Relaxed structures: CoPtAl2

Shear strain was applied to CoPtAl2 between [100] and [010]. The strain is the decrease of the right angle between them, in hundredths of a radian. Indices refer to the conventional cell of the ordered crystal (P2/m). On the cubic axes of the simpler crystal in which Co and Pt aren't told apart, [010] is of the type <100> and [100] is of the type <210>. Only the atoms relaxed in the strained cells.

CoPtAl2 (P2/m), +0.75% shear strain between [100] and [010], relaxed in PBEsol (VASP):
{"group": "P-1", "cell": {"a": 3.248, "b": 6.283, "c": 7.942, "alpha": 71.66, "beta": 89.87, "gamma": 89.57}, "sites": [["Al", "2i", 0.0002, 0.6644, 0.5976], ["Al", "2i", 0.0002, 0.3338, 0.9278], ["Al", "2i", 0.0006, 0.9837, 0.768], ["Co", "1d", 0.5, 0, 0], ["Co", "2i", 0.4997, 0.3372, 0.1648], ["Pt", "1f", 0.5, 0, 0.5], ["Pt", "2i", 0.4991, 0.6705, 0.3286]]}

CoPtAl2 (P2/m), +1.5% shear strain between [100] and [010], relaxed in PBEsol (VASP):
{"group": "P-1", "cell": {"a": 3.248, "b": 6.283, "c": 7.942, "alpha": 71.66, "beta": 89.73, "gamma": 89.14}, "sites": [["Al", "2i", 0.0005, 0.6644, 0.5976], ["Al", "2i", 0.0005, 0.3338, 0.9278], ["Al", "2i", 0.0013, 0.9837, 0.768], ["Co", "1d", 0.5, 0, 0], ["Co", "2i", 0.4993, 0.3373, 0.1648], ["Pt", "1f", 0.5, 0, 0.5], ["Pt", "2i", 0.4982, 0.6705, 0.3286]]}

CoPtAl2 (P2/m), +2.25% shear strain between [100] and [010], relaxed in PBEsol (VASP):
{"group": "P-1", "cell": {"a": 3.248, "b": 6.283, "c": 7.942, "alpha": 71.66, "beta": 89.6, "gamma": 88.71}, "sites": [["Al", "2i", 0.0007, 0.6644, 0.5976], ["Al", "2i", 0.0007, 0.3338, 0.9278], ["Al", "2i", 0.0019, 0.9837, 0.768], ["Co", "1d", 0.5, 0, 0], ["Co", "2i", 0.499, 0.3373, 0.1648], ["Pt", "1f", 0.5, 0, 0.5], ["Pt", "2i", 0.4973, 0.6705, 0.3286]]}
